Orthorhombic Sc2SnP from first principles

This crystal was derived from Sc2GaP (Cmcm) by replacing Ga by Sn.

Method
r2SCAN: meta-GGA DFT (our DFT code), gave the structure
HSE06: hybrid DFT (our DFT code), relaxed for itself
PBEsol: plane-wave DFT (our DFT code), relaxed for itself

Computing times, on virtual CPUs of a shared AMD EPYC server
Method | k-points | One run
r2SCAN (our DFT code) | 10×10×10 | 2.2 min on 1 CPU
PBEsol (our DFT code) | 10×10×10 | 64 s on 1 CPU
mBEEF (VASP) | 10×10×10 | not given
LAK (VASP) | 10×10×10 | not given
HSE06 (our DFT code) | 8×8×8 | 62 s on 12 CPUs
HISS (our DFT code) | 8×8×8 | 53 s on 12 CPUs
One run is the wall time to compute the 8-atom cell from scratch, at fixed geometry with those k-points, plus any analysis of its bands, orbitals and charges, which differs between methods.

The formation energy's elemental references include orthorhombic P. HSE06 tends to make a metal's bands too wide and its moments too large, so a GGA is often nearer to measurement. The density of states is a broadened average over interpolated bands, and can be 20% or more from the value at the Fermi level itself.

Structure
The crystal is orthorhombic (Cmcm). Its primitive cell in JSON:
{"lattice_angstrom": [[0.6958, -3.9595, 0.0], [0.0, 0.0, 3.9724], [-10.2404, -3.8404, 0.0]], "species": ["P", "P", "Sc", "Sc", "Sc", "Sc", "Sn", "Sn"], "fractional": [[0.1891, 0.75, 0.6218], [0.8109, 0.25, 0.3782], [0.0706, 0.75, 0.8587], [0.9294, 0.25, 0.1413], [0.308, 0.75, 0.384], [0.692, 0.25, 0.616], [0.45, 0.75, 0.1001], [0.55, 0.25, 0.8999]]}

Properties
Formation energy (eV/atom): r2SCAN gives −1.137, HSE06 gives −1.127, PBEsol gives −1.063
Volume per atom (Å³): r2SCAN gives 21.46, HSE06 gives 21.31, PBEsol gives 20.75
Bulk modulus (GPa): HSE06 gives 86, PBEsol gives 86
Density of states at E_F (states/eV per atom): r2SCAN gives 0.38, HSE06 gives 0.29, PBEsol gives 0.39
Shear modulus (GPa): HSE06 gives 50, PBEsol gives 49

It has no band gap in r2SCAN, and the states at the Fermi level are mainly Sc d. It has none in HSE06 or HISS either.

Stability
At 0 K, r2SCAN finds no imaginary vibration at the zone centre.